Relaxed structures: Cu6SeS5

Biaxial strain was applied to Cu6SeS5 in the (010) plane. Positive strain is tensile. Indices refer to the conventional cell of the ordered crystal (Cm). The atoms and the rest of the lattice relaxed, so that the only stress is the imposed one.

Cu6SeS5 (Cm), relaxed in PBEsol (Quantum ESPRESSO) (doubtful):
{"group": "Cm", "cell": {"a": 6.626, "b": 3.709, "c": 16.208, "beta": 90.23}, "sites": [["Cu", "2a", 0.087, 0.5, 0.2465], ["Cu", "2a", 0.1547, 0.5, 0.8937], ["Cu", "2a", 0.1595, 0.5, 0.6194], ["Cu", "2a", 0.3399, 0, 0.1075], ["Cu", "2a", 0.3425, 0, 0.3859], ["Cu", "2a", 0.4173, 0, 0.7513], ["S", "2a", 0.0073, 0, 0.0651], ["S", "2a", 0.0105, 0, 0.4273], ["S", "2a", 0.244, 0.5, 0.7554], ["S", "2a", 0.2602, 0, 0.2465], ["S", "2a", 0.4877, 0.5, 0.9353], ["Se", "2a", 0.4894, 0.5, 0.5661]]}

Cu6SeS5 (Cm), -0.8% biaxial strain in the (010) plane, relaxed in r2SCAN (VASP):
{"group": "Cm", "cell": {"a": 6.573, "b": 3.8, "c": 16.344, "beta": 90.01}, "sites": [["Cu", "2a", 0.1164, 0.5, 0.7513], ["Cu", "2a", 0.1581, 0.5, 0.3877], ["Cu", "2a", 0.1596, 0.5, 0.1057], ["Cu", "2a", 0.3449, 0, 0.8951], ["Cu", "2a", 0.346, 0, 0.6175], ["Cu", "2a", 0.3749, 0, 0.2474], ["S", "2a", 0.0084, 0, 0.9361], ["S", "2a", 0.2074, 0.5, 0.2464], ["S", "2a", 0.2841, 0, 0.7548], ["S", "2a", 0.4941, 0.5, 0.4286], ["S", "2a", 0.4955, 0.5, 0.0639], ["Se", "2a", 0.0107, 0, 0.5654]]}

Cu6SeS5 (Cm), -0.8% biaxial strain in the (010) plane, relaxed in PBEsol (Quantum ESPRESSO) (doubtful):
{"group": "Cm", "cell": {"a": 6.573, "b": 3.739, "c": 16.077, "beta": 90.22}, "sites": [["Cu", "2a", 0.0905, 0.5, 0.2465], ["Cu", "2a", 0.1511, 0.5, 0.894], ["Cu", "2a", 0.1565, 0.5, 0.6188], ["Cu", "2a", 0.3432, 0, 0.1074], ["Cu", "2a", 0.3462, 0, 0.3863], ["Cu", "2a", 0.4133, 0, 0.7512], ["S", "2a", 0.0084, 0, 0.0655], ["S", "2a", 0.0121, 0, 0.4269], ["S", "2a", 0.2429, 0.5, 0.7554], ["S", "2a", 0.2608, 0, 0.2466], ["S", "2a", 0.4864, 0.5, 0.935], ["Se", "2a", 0.4887, 0.5, 0.5663]]}

Cu6SeS5 (Cm), -1.6% biaxial strain in the (010) plane, relaxed in r2SCAN (VASP):
{"group": "Cm", "cell": {"a": 6.52, "b": 3.828, "c": 16.212, "beta": 90.01}, "sites": [["Cu", "2a", 0.1238, 0.5, 0.75], ["Cu", "2a", 0.156, 0.5, 0.3885], ["Cu", "2a", 0.1573, 0.5, 0.1056], ["Cu", "2a", 0.347, 0, 0.896], ["Cu", "2a", 0.3489, 0, 0.6173], ["Cu", "2a", 0.3672, 0, 0.2461], ["S", "2a", 0.0084, 0, 0.936], ["S", "2a", 0.2027, 0.5, 0.2468], ["S", "2a", 0.2885, 0, 0.7551], ["S", "2a", 0.4941, 0.5, 0.4284], ["S", "2a", 0.4952, 0.5, 0.0644], ["Se", "2a", 0.0111, 0, 0.5658]]}

Cu6SeS5 (Cm), -1.6% biaxial strain in the (010) plane, relaxed in PBEsol (Quantum ESPRESSO) (doubtful):
{"group": "Cm", "cell": {"a": 6.52, "b": 3.767, "c": 15.947, "beta": 90.22}, "sites": [["Cu", "2a", 0.0904, 0.5, 0.2483], ["Cu", "2a", 0.1501, 0.5, 0.6134], ["Cu", "2a", 0.1534, 0.5, 0.893], ["Cu", "2a", 0.3474, 0, 0.3815], ["Cu", "2a", 0.3524, 0, 0.1057], ["Cu", "2a", 0.4058, 0, 0.7537], ["S", "2a", 0.015, 0, 0.0653], ["S", "2a", 0.2383, 0.5, 0.7534], ["S", "2a", 0.2577, 0, 0.2447], ["S", "2a", 0.4864, 0.5, 0.5734], ["S", "2a", 0.4903, 0.5, 0.9342], ["Se", "2a", 0.0127, 0, 0.4334]]}

Cu6SeS5 (Cm), -2.4% biaxial strain in the (010) plane, relaxed in r2SCAN (VASP):
{"group": "Cm", "cell": {"a": 6.467, "b": 3.856, "c": 16.08, "beta": 90.01}, "sites": [["Cu", "2a", 0.1251, 0.5, 0.7501], ["Cu", "2a", 0.1526, 0.5, 0.1056], ["Cu", "2a", 0.1532, 0.5, 0.3887], ["Cu", "2a", 0.3486, 0, 0.8961], ["Cu", "2a", 0.3544, 0, 0.6169], ["Cu", "2a", 0.3664, 0, 0.246], ["S", "2a", 0.0078, 0, 0.9357], ["S", "2a", 0.2047, 0.5, 0.2469], ["S", "2a", 0.2867, 0, 0.755], ["S", "2a", 0.4929, 0.5, 0.0649], ["S", "2a", 0.4938, 0.5, 0.428], ["Se", "2a", 0.0138, 0, 0.5661]]}

Cu6SeS5 (Cm), -2.4% biaxial strain in the (010) plane, relaxed in PBEsol (Quantum ESPRESSO) (doubtful):
{"group": "Cm", "cell": {"a": 6.467, "b": 3.796, "c": 15.817, "beta": 90.22}, "sites": [["Cu", "2a", 0.0951, 0.5, 0.248], ["Cu", "2a", 0.1455, 0.5, 0.6131], ["Cu", "2a", 0.1494, 0.5, 0.8933], ["Cu", "2a", 0.3513, 0, 0.382], ["Cu", "2a", 0.3566, 0, 0.1053], ["Cu", "2a", 0.4019, 0, 0.7538], ["S", "2a", 0.0169, 0, 0.0656], ["S", "2a", 0.2374, 0.5, 0.7534], ["S", "2a", 0.2592, 0, 0.2447], ["S", "2a", 0.4842, 0.5, 0.5738], ["S", "2a", 0.4886, 0.5, 0.9338], ["Se", "2a", 0.0139, 0, 0.4332]]}

Cu6SeS5 (Cm), -2.4% biaxial strain in the (010) plane, other dimensions held, relaxed in r2SCAN (VASP):
{"group": "Cm", "cell": {"a": 6.467, "b": 3.774, "c": 16.08, "beta": 90.01}, "sites": [["Cu", "2a", 0.11, 0.5, 0.7503], ["Cu", "2a", 0.1524, 0.5, 0.3877], ["Cu", "2a", 0.1554, 0.5, 0.1064], ["Cu", "2a", 0.3494, 0, 0.8951], ["Cu", "2a", 0.3494, 0, 0.6181], ["Cu", "2a", 0.3834, 0, 0.246], ["S", "2a", 0.0112, 0, 0.9358], ["S", "2a", 0.2178, 0.5, 0.2469], ["S", "2a", 0.2755, 0, 0.7553], ["S", "2a", 0.4901, 0.5, 0.428], ["S", "2a", 0.493, 0.5, 0.0647], ["Se", "2a", 0.0125, 0, 0.5657]]}

Cu6SeS5 (Cm), -2.4% biaxial strain in the (010) plane, other dimensions held, relaxed in PBEsol (Quantum ESPRESSO) (doubtful):
{"group": "Cm", "cell": {"a": 6.467, "b": 3.709, "c": 15.817, "beta": 90.22}, "sites": [["Cu", "2a", 0.0883, 0.5, 0.2457], ["Cu", "2a", 0.1468, 0.5, 0.8941], ["Cu", "2a", 0.1533, 0.5, 0.619], ["Cu", "2a", 0.3455, 0, 0.1073], ["Cu", "2a", 0.3518, 0, 0.3862], ["Cu", "2a", 0.4147, 0, 0.7522], ["S", "2a", 0.01, 0, 0.066], ["S", "2a", 0.0167, 0, 0.4263], ["S", "2a", 0.2467, 0.5, 0.7556], ["S", "2a", 0.2567, 0, 0.2467], ["S", "2a", 0.4829, 0.5, 0.9346], ["Se", "2a", 0.4867, 0.5, 0.5664]]}
